Tetragonal Fe9Se4S4 from first principles

Fe9Se4S4 was modelled from Co9Se8 (Fm-3m) by replacing Co by Fe, then replacing 50% of the Se by S in an ordered pattern.

Method
The geometry is from PBEsol (VASP, 450 eV cutoff) under symmetry constraints. Values from the machine-learned potential SevenNet-l3i5 follow a separate relaxation.

Computing times, on virtual CPUs of a shared Intel Xeon server
Method | k-points | One run
PBEsol (VASP) | 5×5×5 | not given
SevenNet-l3i5 | n/a | 1.1 s on 1 CPU
PBEsol+DMFT (w2dynamics) | 6×6×6 | 20 min on 8 CPUs
One run is the wall time to compute the 17-atom cell from scratch, at fixed geometry with those k-points, plus any analysis of its bands, orbitals and charges, which differs between methods. DMFT's k-points and times are for primitive cells, which can have fewer atoms, and one run covers its bands and all the iterations of its loop.

The formation energy's elemental references include the S8 molecule. The spins were started parallel, and another order may lie lower.

Structure
data_Fe9Se4S4
_symmetry_space_group_name_H-M 'I4/mmm'
_symmetry_Int_Tables_number 139
_cell_length_a 7.175
_cell_length_b 7.175
_cell_length_c 9.528
_cell_angle_alpha 90
_cell_angle_beta 90
_cell_angle_gamma 90
loop_
_atom_site_label
_atom_site_fract_x
_atom_site_fract_y
_atom_site_fract_z
Fe1 0 0 0
Fe2 0 0.2459 0.3664
S1 0 0.5 0.25
Se1 0.2307 0.2307 0
S2 0 0 0.2306

Properties
Property | Method and value
Formation energy (eV/atom) | SevenNet-l3i5 gives −0.271
Volume per atom (Å³) | SevenNet-l3i5 gives 14.92
Bulk modulus (GPa) | SevenNet-l3i5 gives 100

Dynamical mean-field theory (PBEsol+DMFT in w2dynamics; U = 6.6 eV and J = 0.82 eV on Fe d; a static U of 3 eV on S p and 3 eV on Se p) describes the paramagnet at 600 K. Such results depend on U and J, and some true Mott insulators stay metals. The paramagnet is a metal whose quasiparticles are damped, so its mass enhancement is rough. It has a mass enhancement of 3.1 and unscreened d moments of up to 1.4 μB.

Stability
At 0 K, SevenNet-l3i5 finds no imaginary vibration at the zone centre.